Relaxed structures: Hf2Zn

In Hf2Zn, every Hf atom was replaced by Ti or Zr. Each began in the structure of Hf2Zn, and the atoms and the lattice relaxed within its symmetry.

Hf2Zn (I4/mmm), relaxed in PBE (VASP):
{"group": "I4/mmm", "cell": {"a": 3.238, "c": 11.333}, "sites": [["Hf", "4e", 0, 0, 0.3408], ["Zn", "2a", 0, 0, 0]]}

Hf2Zn (I4/mmm), relaxed in WC (Quantum ESPRESSO):
{"group": "I4/mmm", "cell": {"a": 3.198, "c": 11.194}, "sites": [["Hf", "4e", 0, 0, 0.3416], ["Zn", "2a", 0, 0, 0]]}

Hf2Zn (I4/mmm), relaxed in PBEsol (SIESTA):
{"group": "I4/mmm", "cell": {"a": 3.191, "c": 11.11}, "sites": [["Hf", "4e", 0, 0, 0.3413], ["Zn", "2a", 0, 0, 0]]}

Ti2Zn (I4/mmm), relaxed in WC (Quantum ESPRESSO):
{"group": "I4/mmm", "cell": {"a": 2.962, "c": 10.73}, "sites": [["Ti", "4e", 0, 0, 0.3361], ["Zn", "2a", 0, 0, 0]]}

Zr2Zn (I4/mmm), relaxed in WC (Quantum ESPRESSO):
{"group": "I4/mmm", "cell": {"a": 3.243, "c": 11.237}, "sites": [["Zn", "2a", 0, 0, 0], ["Zr", "4e", 0, 0, 0.344]]}

Zr2Zn (I4/mmm), relaxed in PBEsol (SIESTA):
{"group": "I4/mmm", "cell": {"a": 3.309, "c": 10.67}, "sites": [["Zn", "2a", 0, 0, 0], ["Zr", "4e", 0, 0, 0.344]]}

Ti2Zn (I4/mmm), held on the lattice of Hf2Zn, relaxed in PBE (VASP):
{"group": "I4/mmm", "cell": {"a": 3.238, "c": 11.333}, "sites": [["Ti", "4e", 0, 0, 0.3321], ["Zn", "2a", 0, 0, 0]]}

Ti2Zn (I4/mmm), held on the lattice of Hf2Zn, relaxed in WC (Quantum ESPRESSO):
{"group": "I4/mmm", "cell": {"a": 3.196, "c": 11.198}, "sites": [["Ti", "4e", 0, 0, 0.333], ["Zn", "2a", 0, 0, 0]]}

Ti2Zn (I4/mmm), held on the lattice of Hf2Zn, relaxed in PBEsol (SIESTA):
{"group": "I4/mmm", "cell": {"a": 3.19, "c": 11.11}, "sites": [["Ti", "4e", 0, 0, "1/3"], ["Zn", "2a", 0, 0, 0]]}
